Relaxed structures: In4Al4P7As

In In4Al4P7As, one P atom in 14 (site 3 of 5) was replaced by S or Sn. All runs used one cell of 32 atoms, in which the atoms and the lattice relaxed.

In4Al4P7As (P2), relaxed in r2SCAN (VASP):
{"group": "P2", "cell": {"a": 5.705, "b": 5.718, "c": 11.394, "beta": 90.1}, "sites": [["Al", "2e", 0.2489, 0.9997, 0.3762], ["Al", "2e", 0.2562, 0.004, 0.8713], ["As", "1a", 0, 0.7733, 0], ["In", "2e", 0.2496, 0.5011, 0.624], ["In", "2e", 0.2534, 0.4946, 0.1276], ["P", "1b", 0, 0.773, 0.5], ["P", "1c", 0.5, 0.2271, 0], ["P", "1d", 0.5, 0.2281, 0.5], ["P", "2e", 0.001, 0.2276, 0.7479], ["P", "2e", 0.4981, 0.7722, 0.2521]]}

In4Al4P7As (P2), relaxed in PBEsol (VASP):
{"group": "P2", "cell": {"a": 5.697, "b": 5.695, "c": 11.372, "beta": 90.1}, "sites": [["Al", "2e", 0.2489, 0.9997, 0.3762], ["Al", "2e", 0.2566, 0.0043, 0.8711], ["As", "1a", 0, 0.7729, 0], ["In", "2e", 0.2496, 0.5011, 0.6238], ["In", "2e", 0.2535, 0.4944, 0.1277], ["P", "1b", 0, 0.7722, 0.5], ["P", "1c", 0.5, 0.2279, 0], ["P", "1d", 0.5, 0.2289, 0.5], ["P", "2e", 0.001, 0.2285, 0.7478], ["P", "2e", 0.498, 0.7711, 0.2522]]}

In4Al4P7As (P2), relaxed in GAM (VASP):
{"group": "P2", "cell": {"a": 5.73, "b": 5.751, "c": 11.448, "beta": 90.11}, "sites": [["Al", "2e", 0.2482, 0.9995, 0.3764], ["Al", "2e", 0.2585, 0.0056, 0.87], ["As", "1a", 0, 0.7742, 0], ["In", "2e", 0.2496, 0.5014, 0.6235], ["In", "2e", 0.2545, 0.493, 0.1285], ["P", "1b", 0, 0.7737, 0.5], ["P", "1c", 0.5, 0.2262, 0], ["P", "1d", 0.5, 0.2274, 0.5], ["P", "2e", 0.0014, 0.227, 0.7472], ["P", "2e", 0.4978, 0.7728, 0.2529]]}

S substituting for P (site 3 of 5) in In4Al4P7As (P2), 1 in 14, relaxed in r2SCAN (VASP):
32
Lattice="-5.6904 5.7627 -0.003 5.6904 5.7627 0.003 5.6844 0 -11.3527" pbc="T T T"
As 5.662 1.297 -11.318
In 4.235 2.931 -9.885
Al 1.454 5.726 -9.889
Al 7.132 5.782 -9.87
In 4.304 8.603 -9.851
P -0.01 4.464 -8.491
P 5.714 4.459 -8.5
P 2.833 7.065 -8.485
P 8.547 7.074 -8.487
In 1.408 2.87 -7.086
Al -1.429 5.764 -7.07
Al 4.283 5.768 -7.091
In 1.418 8.641 -7.07
P 2.846 4.452 -5.695
P -0.003 7.066 -5.678
P 5.687 7.066 -5.675
P 2.838 10.215 -5.658
In 4.266 2.878 -4.282
Al 1.423 5.764 -4.286
Al 7.092 5.768 -4.259
In 4.277 8.633 -4.267
P 0.004 4.464 -2.865
P -2.839 7.065 -2.871
P 2.827 7.074 -2.863
P 5.661 4.459 -2.85
In 1.38 2.841 -1.502
Al -1.46 5.726 -1.466
Al 4.242 5.782 -1.479
In 1.449 8.694 -1.467
P -2.845 4.457 -0.002
S 2.845 4.501 0.002
As 0.022 7.059 -0.034

S substituting for P (site 3 of 5) in In4Al4P7As (P2), 1 in 14, relaxed in PBEsol (VASP):
32
Lattice="-5.6834 5.7401 -0.0018 5.6834 5.7401 0.0018 5.6798 0 -11.3385" pbc="T T T"
As 5.658 1.294 -11.302
In 4.233 2.921 -9.871
Al 1.459 5.701 -9.873
Al 7.129 5.755 -9.857
In 4.3 8.572 -9.839
P -0.009 4.443 -8.477
P 5.709 4.436 -8.487
P 2.831 7.046 -8.471
P 8.541 7.053 -8.476
In 1.406 2.857 -7.077
Al -1.427 5.742 -7.058
Al 4.28 5.746 -7.084
In 1.419 8.609 -7.058
P 2.843 4.431 -5.692
P -0.002 7.045 -5.67
P 5.682 7.043 -5.668
P 2.837 10.171 -5.647
In 4.261 2.869 -4.281
Al 1.423 5.742 -4.282
Al 7.083 5.746 -4.253
In 4.274 8.597 -4.261
P 0.005 4.443 -2.863
P 5.654 4.436 -2.85
P -2.835 7.046 -2.869
P 2.823 7.053 -2.861
In 1.38 2.832 -1.5
Al -1.462 5.701 -1.468
Al 4.234 5.755 -1.479
In 1.447 8.661 -1.467
P -2.842 4.434 -0.001
S 2.842 4.468 0.001
As 0.022 7.034 -0.037

S substituting for P (site 3 of 5) in In4Al4P7As (P2), 1 in 14, relaxed in GAM (VASP):
32
Lattice="-5.7252 5.7908 -0.0046 5.7252 5.7908 0.0046 5.716 0 -11.4635" pbc="T T T"
As 5.704 1.294 -11.439
In 4.257 2.951 -9.984
Al 1.481 5.74 -9.971
Al 7.173 5.81 -9.928
In 4.322 8.655 -9.916
P 0.002 4.488 -8.559
P 5.735 4.482 -8.569
P 2.853 7.083 -8.55
P 8.598 7.115 -8.556
In 1.424 2.89 -7.135
Al -1.432 5.798 -7.144
Al 4.303 5.788 -7.143
In 1.422 8.679 -7.145
P 2.862 4.479 -5.728
P -0.005 7.1 -5.734
P 5.721 7.096 -5.729
P 2.854 10.27 -5.736
In 4.294 2.888 -4.319
Al 1.423 5.798 -4.324
Al 7.138 5.788 -4.316
In 4.292 8.681 -4.329
P -0.011 4.488 -2.909
P 5.706 4.482 -2.89
P -2.862 7.083 -2.918
P 2.843 7.115 -2.903
In 1.394 2.864 -1.548
Al -1.49 5.74 -1.498
Al 4.268 5.81 -1.531
In 1.459 8.741 -1.48
P -2.863 4.479 -0.002
S 2.863 4.548 0.002
As 0.012 7.085 -0.024

Sn substituting for P (site 3 of 5) in In4Al4P7As (P2), 1 in 14, spin-polarized, relaxed in r2SCAN (VASP):
32
Lattice="-5.7002 5.7334 0.0069 5.7002 5.7334 -0.0069 5.7144 0 -11.6202" pbc="T T T"
As 5.724 7.017 -11.614
In 4.257 2.898 -10.154
Al 1.472 5.683 -10.12
In 4.296 8.538 -10.013
Al 7.063 5.797 -9.907
P 0.047 4.42 -8.656
P 2.871 1.387 -8.624
P 5.628 4.413 -8.616
P 2.855 6.968 -8.637
Al -1.39 5.754 -7.27
In 1.416 8.569 -7.268
In 1.452 2.91 -7.169
Al 4.246 5.707 -7.163
P 2.862 10.166 -5.917
P 0.007 7.034 -5.807
P 5.707 7.044 -5.814
P 2.852 4.433 -5.703
Al 7.169 5.707 -4.464
In 4.262 8.644 -4.451
In 4.298 2.836 -4.352
Al 1.404 5.754 -4.344
P -0.033 4.42 -2.957
P 5.787 4.413 -3.011
P -2.841 6.968 -2.976
P 2.844 7.12 -2.997
Al 4.352 5.797 -1.72
In 1.418 2.804 -1.607
Al -1.458 5.683 -1.493
In 1.458 8.631 -1.466
As -0.01 1.284 -0.007
P -2.85 4.436 0.003
Sn 2.85 4.499 -0.003

Sn substituting for P (site 3 of 5) in In4Al4P7As (P2), 1 in 14, spin-polarized, relaxed in PBEsol (VASP):
32
Lattice="-5.687 5.7105 0.0075 5.687 5.7105 -0.0075 5.7023 0 -11.6045" pbc="T T T"
As 5.712 6.986 -11.597
In 4.25 2.886 -10.145
Al 1.466 5.651 -10.105
In 4.271 8.498 -10.01
Al 7.052 5.784 -9.879
P 0.039 4.389 -8.65
P 2.869 1.4 -8.606
P 5.615 4.388 -8.605
P 2.844 6.937 -8.626
Al -1.384 5.731 -7.266
In 1.412 8.53 -7.26
In 1.448 2.907 -7.153
Al 4.237 5.682 -7.151
P 2.854 10.123 -5.919
P 0.008 7.006 -5.799
P 5.695 7.023 -5.806
P 2.848 4.412 -5.686
Al 7.152 5.682 -4.462
In 4.254 8.618 -4.451
In 4.29 2.819 -4.345
Al 1.4 5.731 -4.332
P 5.775 4.388 -3.007
P -2.829 6.937 -2.971
P 2.833 7.111 -2.999
P -0.024 4.389 -2.947
Al 4.338 5.784 -1.733
In 1.432 2.788 -1.595
Al -1.45 5.651 -1.492
In 1.452 8.597 -1.459
As -0.01 1.276 -0.008
P -2.843 4.413 0.004
Sn 2.843 4.506 -0.004

Sn substituting for P (site 3 of 5) in In4Al4P7As (P2), 1 in 14, spin-polarized, relaxed in GAM (VASP):
32
Lattice="-5.7374 5.7796 0.005 5.7374 5.7796 -0.005 5.7476 0 -11.6966" pbc="T T T"
As 5.762 7.058 -11.69
In 4.275 2.934 -10.207
Al 1.494 5.715 -10.162
In 4.32 8.603 -10.058
Al 7.114 5.854 -9.922
P 2.894 1.399 -8.658
P 0.047 4.458 -8.695
P 5.668 4.455 -8.658
P 2.873 7.018 -8.678
Al -1.4 5.797 -7.304
In 1.425 8.637 -7.305
In 1.458 2.931 -7.209
Al 4.276 5.752 -7.207
P 5.742 7.094 -5.851
P 2.878 10.25 -5.949
P 0.005 7.087 -5.846
P 2.87 4.471 -5.747
Al 7.209 5.752 -4.495
In 4.29 8.71 -4.488
In 4.323 2.858 -4.392
Al 1.41 5.797 -4.387
P -0.037 4.458 -2.996
P 5.817 4.455 -3.043
P -2.863 7.018 -3.014
P 2.854 7.178 -3.039
Al 4.371 5.854 -1.779
In 1.427 2.824 -1.639
Al -1.484 5.715 -1.529
In 1.472 8.714 -1.489
As -0.014 1.279 -0.006
P -2.869 4.475 0.003
Sn 2.869 4.569 -0.003
